Crystal record: Sc4SnB2Se (P-6m2)

This crystal was derived from Sc4SnC2Se (P-6m2) by replacing C by B.

Method
The DFT code relaxed the cell in r2SCAN, with the DFT code's soft PAW datasets, plane waves to 500 eV, Gaussian smearing of 0.1 eV. A copy was also relaxed with PBEsol.

Computing times, on virtual CPUs of a shared AMD EPYC server
Method | k-points | One run
r2SCAN | 13×13×3 | 68 s on 1 CPU
PBEsol | 13×13×3 | 30 s on 1 CPU
r2SCAN+SOC | 13×13×3 | 2.2 min on 1 CPU
HISS | 11×11×3 | 55 s on 8 CPUs
One run is the wall time to compute the 8-atom cell from scratch, at fixed geometry with those k-points, plus any analysis of its bands, orbitals and charges, which differs between methods.

The resistivity is only the part that phonons cause in a perfect, ordered crystal, by the Boltzmann equation with harmonic phonons and no thermal expansion. In tests, half of 74 compounds measured 1.1 to 2 times r2SCAN's value, or 1.2 to 2.1 times PBEsol's, in part from their defects. A quarter measured more, carbides often several times as much, and a few about a third less than was computed. With a mean free path under about 3 nm a real metal's resistivity begins to saturate. That is left out, and may be why PBEsol puts titanium's and vanadium's about 25% high. The mean over directions is the inverse of the mean conductivity, and is near a polycrystal's value.

Properties
Property | r2SCAN | PBEsol
Formation energy (eV/atom) | −0.727 | −0.652
Volume per atom (Å³) | 18.73 | 18.07
Resistivity from phonons at 300 K (mean over directions), in μΩ cm | n/a | 62.5
Bulk modulus (GPa) | n/a | 88

It has no band gap in r2SCAN, and the states at the Fermi level are mainly Sc d and B p. It has none in HISS either.

Stability
At 0 K, r2SCAN finds an imaginary vibration in a supercell of 256 atoms, which may only come from too few k-points, though PBEsol finds no imaginary vibration in a supercell of 256 atoms.

Structure
The crystal is hexagonal (P-6m2). Its primitive cell in POSCAR format:
Sc4SnB2Se
1.0
3.4897 0 0
-1.7448 3.0221 0
0 0 14.2059
B Sc Se Sn
2 4 1 1
Direct
0.6667 0.3333 0.2705
0.6667 0.3333 0.7295
0 0 0.3694
0 0 0.6306
0.3333 0.6667 0.1743
0.3333 0.6667 0.8257
0.3333 0.6667 0.5
0 0 0